SnWMoSe3S3 (Cm)

SnWMoSe3S3 was modelled from SnWMoS6 (Cm; itself made from WS2 by substitution) by replacing 50% of the S by Se in an ordered pattern.

VASP relaxed the cell in r2SCAN+D3(BJ), with PBE PAW potentials (S, Se, Mo_sv, Sn_d, W_sv), a 450 eV cutoff, Gaussian smearing of 0.1 eV. That geometry also served for the hybrid HSE06+D3(BJ) (VASP) and LDA (GPAW). A copy was also relaxed with rev-vdW-DF2 (VASP).

Computing times, on virtual CPUs of a shared Intel Xeon server
Method | k-points | One run
r2SCAN+D3(BJ) (VASP) | 9×5×9 | not given
r2SCAN+D3(BJ) (GPAW) | 9×5×9 | 11 min on 8 CPUs
rev-vdW-DF2 (VASP) | 9×5×9 | not given
LDA (GPAW) | 9×5×9 | 6.8 min on 6 CPUs
r2SCAN+rVV10 (VASP) | 9×5×9 | not given
HSE06+D3(BJ) (VASP) | 5×3×5 | not given
One run is the wall time to compute the 9-atom cell from scratch, at fixed geometry with those k-points, plus any analysis of its bands, orbitals and charges, which differs between methods.

Spin-orbit coupling is left out of the properties listed below, though the crystal holds W. The formation energy's elemental references include the S8 molecule. The density of states is a broadened average over interpolated bands, and can be 20% or more from the value at the Fermi level itself.

The crystal is monoclinic (Cm). Its primitive cell in POSCAR format:
SnWMoSe3S3
1.0
0 3.3649 0
-2.8668 0 6.8456
8.1091 -1.6824 0.4178
S Se Mo Sn W
3 3 1 1 1
Direct
0.6213 0.9927 0.2426
0.9291 0.6259 0.8582
0.1682 0.5757 0.3363
0.5116 0.2854 0.0231
0.8208 0.9011 0.6416
0.283 0.2852 0.5661
0.6787 0.35 0.3575
0.0048 0.0008 0.0096
0.3199 0.6397 0.6398

Method | Band gap (eV) | Formation energy (eV/atom) | Volume per atom (Å³) | Density of states within 0.4 eV of E_F (states/eV per atom)
r2SCAN+D3(BJ) | 0.18 | −0.515 | 21.20 | n/a
HSE06+D3(BJ) | 0.55 | n/a | n/a | n/a
rev-vdW-DF2 | 0.00 | −0.486 | 21.36 | 0.29
LDA | 0.00 | n/a | n/a | 0.24

Its r2SCAN+D3(BJ) energy of mixing from SnWMoS6 and SnWMoSe6 in the Cm structure is +6 meV/atom.